Relaxed structures: Ca2N2I

In Ca2N2I, every I atom was replaced by Cl or Br. Each began in the structure of Ca2N2I, and the atoms and the lattice relaxed within its symmetry.

Ca2N2I (C2/c), relaxed in r2SCAN (VASP):
{"group": "C2/c", "cell": {"a": 14.939, "b": 4.108, "c": 6.687, "beta": 101.28}, "sites": [["Ca", "8f", 0.163, 0.2039, 0.1595], ["I", "4e", 0, 0.2575, 0.75], ["N", "8f", 0.2262, 0.3729, 0.5268]]}

Ca2N2I (C2/c), relaxed in PBEsol (VASP):
{"group": "C2/c", "cell": {"a": 14.758, "b": 4.048, "c": 6.609, "beta": 100.96}, "sites": [["Ca", "8f", 0.1625, 0.1998, 0.6574], ["I", "4e", 0, 0.264, 0.25], ["N", "8f", 0.2263, 0.3744, 0.0271]]}

Ca2N2Cl (C2/c), relaxed in r2SCAN (VASP):
{"group": "C2/c", "cell": {"a": 13.925, "b": 3.905, "c": 6.43, "beta": 103.4}, "sites": [["Ca", "8f", 0.1506, 0.1935, 0.6564], ["Cl", "4e", 0, 0.2435, 0.25], ["N", "8f", 0.2202, 0.3662, 0.0263]]}

Ca2N2Cl (C2/c), relaxed in PBEsol (VASP):
{"group": "C2/c", "cell": {"a": 13.787, "b": 3.859, "c": 6.37, "beta": 103.16}, "sites": [["Ca", "8f", 0.1502, 0.191, 0.6544], ["Cl", "4e", 0, 0.2486, 0.25], ["N", "8f", 0.2206, 0.3687, 0.0264]]}

Ca2N2Br (C2/c), relaxed in PBEsol (VASP):
{"group": "C2/c", "cell": {"a": 14.218, "b": 3.919, "c": 6.443, "beta": 102.09}, "sites": [["Br", "4e", 0, 0.2604, 0.75], ["Ca", "8f", 0.1552, 0.193, 0.1565], ["N", "8f", 0.2227, 0.371, 0.5266]]}

Ca2N2Br (C2/c), held on the lattice of Ca2N2I, relaxed in r2SCAN (VASP):
{"group": "C2/c", "cell": {"a": 14.937, "b": 4.109, "c": 6.686, "beta": 101.27}, "sites": [["Br", "4e", 0, 0.234, 0.75], ["Ca", "8f", 0.1587, 0.2132, 0.1662], ["N", "8f", 0.2244, 0.3663, 0.5293]]}

Ca2N2Br (C2/c), held on the lattice of Ca2N2I, relaxed in PBEsol (VASP):
{"group": "C2/c", "cell": {"a": 14.76, "b": 4.047, "c": 6.61, "beta": 100.97}, "sites": [["Br", "4e", 0, 0.2364, 0.25], ["Ca", "8f", 0.1593, 0.2017, 0.6575], ["N", "8f", 0.2257, 0.3726, 0.0283]]}
